Relaxed structures: Mg3Zn4S7

One point defect at a time was put into Mg3Zn4S7: S vacancy (site 7 of 7); F interstitial. The perfect cell has 42 atoms. Its lattice was held, and the atoms relaxed.

Mg3Zn4S7 (Cm), relaxed in r2SCAN:
{"group": "Cm", "cell": {"a": 12.909, "b": 3.886, "c": 11.704, "beta": 95.83}, "sites": [["Mg", "2a", 0.1441, 0, 0.5669], ["Mg", "2a", 0.2151, 0.5, 0.8603], ["Mg", "2a", 0.4964, 0.5, 0.0013], ["S", "2a", 0.0305, 0.5, 0.886], ["S", "2a", 0.1082, 0, 0.1831], ["S", "2a", 0.183, 0.5, 0.4552], ["S", "2a", 0.2542, 0, 0.7484], ["S", "2a", 0.3166, 0.5, 0.0483], ["S", "2a", 0.3968, 0, 0.3237], ["S", "2a", 0.4608, 0.5, 0.6046], ["Zn", "2a", 0.0724, 0.5, 0.2849], ["Zn", "2a", 0.2849, 0, 0.1527], ["Zn", "2a", 0.3597, 0.5, 0.426], ["Zn", "2a", 0.4275, 0, 0.7089]]}

Mg3Zn4S7 (Cm), relaxed in PBEsol:
{"group": "Cm", "cell": {"a": 12.851, "b": 3.865, "c": 11.666, "beta": 95.87}, "sites": [["Mg", "2a", 0.144, 0, 0.5665], ["Mg", "2a", 0.2154, 0.5, 0.8609], ["Mg", "2a", 0.4961, 0.5, 0.0015], ["S", "2a", 0.0299, 0.5, 0.8849], ["S", "2a", 0.1084, 0, 0.1837], ["S", "2a", 0.1834, 0.5, 0.454], ["S", "2a", 0.2548, 0, 0.7482], ["S", "2a", 0.3162, 0.5, 0.05], ["S", "2a", 0.3971, 0, 0.3239], ["S", "2a", 0.4601, 0.5, 0.6043], ["Zn", "2a", 0.0722, 0.5, 0.2847], ["Zn", "2a", 0.2849, 0, 0.1537], ["Zn", "2a", 0.36, 0.5, 0.4257], ["Zn", "2a", 0.4275, 0, 0.7081]]}

Mg3Zn4S7 (Cm), relaxed in r2SCAN+rVV10:
{"group": "Cm", "cell": {"a": 12.867, "b": 3.872, "c": 11.668, "beta": 95.84}, "sites": [["Mg", "2a", 0.1441, 0, 0.5668], ["Mg", "2a", 0.2152, 0.5, 0.8605], ["Mg", "2a", 0.4963, 0.5, 0.0013], ["S", "2a", 0.0304, 0.5, 0.8858], ["S", "2a", 0.1081, 0, 0.1831], ["S", "2a", 0.183, 0.5, 0.455], ["S", "2a", 0.2543, 0, 0.7484], ["S", "2a", 0.3165, 0.5, 0.0487], ["S", "2a", 0.3968, 0, 0.3238], ["S", "2a", 0.4608, 0.5, 0.6044], ["Zn", "2a", 0.0723, 0.5, 0.2848], ["Zn", "2a", 0.2848, 0, 0.153], ["Zn", "2a", 0.3597, 0.5, 0.4259], ["Zn", "2a", 0.4276, 0, 0.7086]]}

A neutral S vacancy (site 7 of 7) in Mg3Zn4S7 (Cm), 42-atom cell, relaxed in r2SCAN:
41
Lattice="6.4547 -5.8291 -0.0044 6.4547 5.8291 -0.0044 -1.1815 0 11.6447" pbc="T T T"
Mg 6.321 -1.913 0.046
Mg 6.321 1.913 0.046
Mg 0.062 0 0.195
S 3.923 -1.869 0.617
S 10.55 0 0.568
S 3.923 1.869 0.617
Zn 9.957 -1.951 1.752
Zn 9.957 1.951 1.752
Zn 2.978 0 1.914
S 7.637 -1.974 2.117
S 7.637 1.974 2.117
Zn 7.184 -4.049 3.201
Zn 7.184 4.049 3.201
Zn 7.007 0 3.285
S 4.837 -3.92 3.713
S 4.679 0 3.709
S 4.837 3.92 3.713
Zn 4.218 -1.951 4.93
Zn 10.627 0 4.924
Zn 4.218 1.951 4.93
S 1.877 -1.923 5.236
S 1.877 1.923 5.236
S 8.292 0 5.252
Mg 7.666 -1.956 6.552
Mg 1.228 0 6.583
Mg 7.666 1.956 6.552
S 5.258 -1.959 7.044
S 11.711 0 7.032
S 5.258 1.959 7.044
Zn 4.687 -3.903 8.284
Zn 4.691 0 8.255
Zn 4.687 3.903 8.284
S 8.845 -1.952 8.697
S 2.395 0 8.721
S 8.845 1.952 8.697
Mg 1.73 -1.949 10.036
Mg 8.239 0 10.021
Mg 1.73 1.949 10.036
S 5.805 0 10.33
S 5.767 -3.897 10.391
S 5.767 3.897 10.391

A neutral S vacancy (site 7 of 7) in Mg3Zn4S7 (Cm), 42-atom cell, relaxed in PBEsol:
41
Lattice="6.4256 -5.7982 -0.0068 6.4256 5.7982 -0.0068 -1.1805 0 11.6058" pbc="T T T"
Mg 6.286 -1.904 0.04
Mg 6.286 1.904 0.04
Mg 0.095 0 0.263
S 3.892 -1.855 0.634
S 10.508 0 0.581
S 3.892 1.855 0.634
Zn 9.909 -1.936 1.752
Zn 9.909 1.936 1.752
Zn 2.983 0 1.913
S 7.602 -1.966 2.109
S 7.602 1.966 2.109
Zn 7.146 -4.036 3.175
Zn 7.146 4.036 3.175
Zn 6.971 0 3.262
S 4.818 -3.9 3.699
S 4.657 0 3.695
S 4.818 3.9 3.699
Zn 4.203 -1.945 4.911
Zn 10.58 0 4.901
Zn 4.203 1.945 4.911
S 1.875 -1.91 5.194
S 8.258 0 5.211
S 1.875 1.91 5.194
Mg 7.627 -1.949 6.516
Mg 7.627 1.949 6.516
Mg 1.22 0 6.554
S 5.222 -1.952 7.018
S 11.647 0 7
S 5.222 1.952 7.018
Zn 4.669 0 8.218
Zn 4.664 -3.886 8.255
Zn 4.664 3.886 8.255
S 8.806 -1.945 8.658
S 2.388 0 8.689
S 8.806 1.945 8.658
Mg 1.711 -1.938 10.008
Mg 8.211 0 9.991
Mg 1.711 1.938 10.008
S 5.775 0 10.278
S 5.723 -3.889 10.354
S 5.723 3.889 10.354

A neutral S vacancy (site 7 of 7) in Mg3Zn4S7 (Cm), 42-atom cell, relaxed in r2SCAN+rVV10:
41
Lattice="6.4333 -5.8084 -0.0049 6.4333 5.8084 -0.0049 -1.1784 0 11.6086" pbc="T T T"
Mg 6.297 -1.905 0.051
Mg 6.297 1.905 0.051
Mg 0.061 0 0.212
S 3.903 -1.858 0.623
S 10.51 0 0.57
S 3.903 1.858 0.623
Zn 9.918 -1.943 1.755
Zn 9.918 1.943 1.755
Zn 2.977 0 1.916
S 7.607 -1.978 2.115
S 7.607 1.978 2.115
Zn 7.169 -4.077 3.172
Zn 7.169 4.077 3.172
Zn 6.984 0 3.27
S 4.829 -3.91 3.7
S 4.664 0 3.697
S 4.829 3.91 3.7
Zn 4.21 -1.95 4.912
Zn 10.592 0 4.907
Zn 4.21 1.95 4.912
S 1.875 -1.913 5.208
S 8.265 0 5.231
S 1.875 1.913 5.208
Mg 7.64 -1.954 6.524
Mg 7.64 1.954 6.524
Mg 1.228 0 6.56
S 5.24 -1.953 7.022
S 11.674 0 7.008
S 5.24 1.953 7.022
Zn 4.676 0 8.226
Zn 4.672 -3.891 8.258
Zn 4.672 3.891 8.258
S 8.813 -1.948 8.666
S 2.386 0 8.695
S 8.813 1.948 8.666
Mg 1.719 -1.942 10.008
Mg 8.21 0 9.989
Mg 1.719 1.942 10.008
S 5.783 0 10.297
S 5.741 -3.886 10.363
S 5.741 3.886 10.363

A neutral F interstitial in Mg3Zn4S7 (Cm), 42-atom cell, relaxed in r2SCAN:
43
Lattice="6.4547 -5.8291 -0.0044 6.4547 5.8291 -0.0044 -1.1815 0 11.6447" pbc="T T T"
Mg 6.452 1.992 0.015
Mg 6.452 5.78 0.015
S 4.244 -1.943 0.536
S 10.568 0.028 0.629
S 4.113 1.915 0.634
Zn 3.613 -0.058 1.748
Zn 10.067 2.001 1.744
Zn 9.98 -1.943 1.76
S 1.273 -0.024 2.128
S 7.728 1.967 2.123
S 7.672 -1.943 2.197
Zn 7.113 -3.913 3.305
Zn 7.113 0.027 3.305
Zn 7.131 3.886 3.335
S 4.801 -3.877 3.778
S 4.801 -0.009 3.778
S 4.81 3.886 3.759
Zn 10.648 -0.01 4.933
Zn 4.193 1.953 4.938
Zn 4.198 -1.943 4.985
S 1.882 -1.943 5.333
S 8.338 0.017 5.274
S 1.883 1.926 5.278
Mg 7.657 -1.943 6.54
Mg 1.263 0.021 6.645
Mg 7.717 1.922 6.641
S 11.753 0.011 6.978
S 5.299 1.932 6.983
S 5.238 -1.943 7.071
Zn 4.613 -3.938 8.23
Zn 4.613 0.052 8.23
Zn 4.797 3.886 8.203
S 8.994 -1.943 8.521
S 2.37 0.103 8.788
S 8.825 1.84 8.784
Mg 1.873 -1.943 10.025
Mg 8.16 -0.258 10.114
Mg 1.706 2.201 10.119
S 5.725 -4.025 10.238
S 5.725 0.139 10.238
S 5.888 3.886 10.285
F 7.549 -1.943 11.018
Mg 5.596 -1.943 11.518

A neutral F interstitial in Mg3Zn4S7 (Cm), 42-atom cell, relaxed in PBEsol:
43
Lattice="6.4256 -5.7982 -0.0068 6.4256 5.7982 -0.0068 -1.1805 0 11.6058" pbc="T T T"
Mg 6.419 1.984 0.016
Mg 6.419 5.747 0.016
S 4.226 -1.933 0.552
S 10.511 0.028 0.64
S 4.085 1.905 0.647
Zn 10.019 1.99 1.747
Zn 9.935 -1.933 1.768
Zn 3.594 -0.058 1.754
S 1.27 -0.024 2.127
S 7.696 1.957 2.12
S 7.638 -1.933 2.19
Zn 7.078 -3.892 3.289
Zn 7.078 0.027 3.289
Zn 7.096 3.865 3.318
S 4.792 3.865 3.747
S 4.783 -3.857 3.767
S 4.783 -0.009 3.767
Zn 10.602 -0.01 4.909
Zn 4.176 1.943 4.916
Zn 4.181 -1.933 4.963
S 8.306 0.016 5.24
S 1.88 1.916 5.247
S 1.879 -1.933 5.301
Mg 7.613 -1.933 6.51
Mg 1.256 0.02 6.619
Mg 7.681 1.913 6.612
S 11.691 0.013 6.948
S 5.2 -1.933 7.046
S 5.265 1.92 6.954
Zn 4.588 -3.917 8.19
Zn 4.588 0.051 8.19
Zn 4.776 3.865 8.164
S 8.956 -1.933 8.486
S 2.361 0.106 8.759
S 8.786 1.827 8.753
Mg 1.868 -1.933 10
Mg 8.124 -0.248 10.076
Mg 1.699 2.18 10.083
S 5.69 -4.007 10.188
S 5.69 0.141 10.188
S 5.856 3.865 10.232
F 7.511 -1.933 10.981
Mg 5.553 -1.933 11.479

A neutral F interstitial in Mg3Zn4S7 (Cm), 42-atom cell, relaxed in r2SCAN+rVV10:
43
Lattice="6.4333 -5.8084 -0.0049 6.4333 5.8084 -0.0049 -1.1784 0 11.6086" pbc="T T T"
Mg 6.431 1.985 0.015
Mg 6.431 5.759 0.015
S 4.236 -1.936 0.537
S 10.532 0.03 0.63
S 4.099 1.906 0.635
Zn 3.6 -0.06 1.746
Zn 10.034 1.996 1.741
Zn 9.943 -1.936 1.754
S 1.27 -0.025 2.121
S 7.703 1.961 2.116
S 7.642 -1.936 2.19
Zn 7.087 -3.901 3.292
Zn 7.087 0.029 3.292
Zn 7.105 3.872 3.324
S 4.793 3.872 3.745
S 4.785 -3.864 3.768
S 4.785 -0.009 3.768
Zn 10.612 -0.011 4.915
Zn 4.178 1.948 4.92
Zn 4.185 -1.936 4.969
S 1.876 -1.936 5.316
S 8.31 0.017 5.254
S 1.876 1.92 5.259
Mg 7.628 -1.936 6.519
Mg 1.259 0.021 6.626
Mg 7.692 1.915 6.621
S 5.219 -1.936 7.05
S 11.714 0.012 6.953
S 5.281 1.924 6.958
Zn 4.596 -3.925 8.199
Zn 4.596 0.053 8.199
Zn 4.785 3.872 8.174
S 8.965 -1.936 8.493
S 2.361 0.105 8.764
S 8.794 1.832 8.759
Mg 1.869 -1.936 9.997
Mg 8.135 -0.255 10.083
Mg 1.701 2.191 10.088
S 5.705 -4.012 10.203
S 5.705 0.14 10.203
S 5.869 3.872 10.25
F 7.527 -1.936 10.99
Mg 5.574 -1.936 11.482
